Computed properties of Ga5Al3N3Sb3As2 (P3m1)

This crystal was derived from Ga5Al3P3As5 (P3m1; itself made from GaAs by substitution) by replacing P by N, then replacing 60% of the As by Sb in an ordered pattern.

Method
Structure relaxed by LDA in the program VASP. Relaxed separately: the machine-learned potential SevenNet-0.

Computing times, on virtual CPUs of a shared server
Method | k-points | One run
LDA (VASP) | 10×10×1 | not given
MS2 (GPAW) | 10×10×1 | 7.9 min on 8 CPUs
HSE06 (VASP) | 5×5×1 | not given
SevenNet-0 | n/a | under 1 s on 1 CPU
One run is the wall time to compute the 16-atom cell from scratch, at fixed geometry with those k-points, plus any analysis of its bands, orbitals and charges, which differs between methods.

A machine-learned potential finds that this structure, once disturbed, distorts and gains at least 118 meV per atom. The density of states is a broadened average over interpolated bands, and can be 20% or more from the value at the Fermi level itself.

Structure
The crystal is trigonal, P3m1 (No. 156), with a = 3.760 Å, c = 25.387 Å. Its sites are Al 1b (1/3, 2/3, 0.2545), 1c (2/3, 1/3, 0.6312), 1b (1/3, 2/3, 0.0076); N 1b (1/3, 2/3, 0.0813), 1b (1/3, 2/3, 0.6163), 1c (2/3, 1/3, 0.7039); Ga 1c (2/3, 1/3, 0.0973), 1b (1/3, 2/3, 0.5403), 1c (2/3, 1/3, 0.3867), 1b (1/3, 2/3, 0.7184), 1c (2/3, 1/3, 0.8750); Sb 1c (2/3, 1/3, 0.2026), 1c (2/3, 1/3, 0.4899), 1b (1/3, 2/3, 0.8240); As 1b (1/3, 2/3, 0.3505), 1c (2/3, 1/3, 0.9685).

Properties
Property | Method and value
Formation energy (eV/atom) | LDA gives −0.119, SevenNet-0 gives −0.110
Volume per atom (Å³) | LDA gives 19.42, SevenNet-0 gives 20.58
Density of states within 0.4 eV of E_F (states/eV per atom) | LDA gives 0.21

It has no band gap in LDA.

Stability
At 0 K, SevenNet-0 finds it unstable, with imaginary vibration in a supercell of 64 atoms (down to 82i cm⁻¹).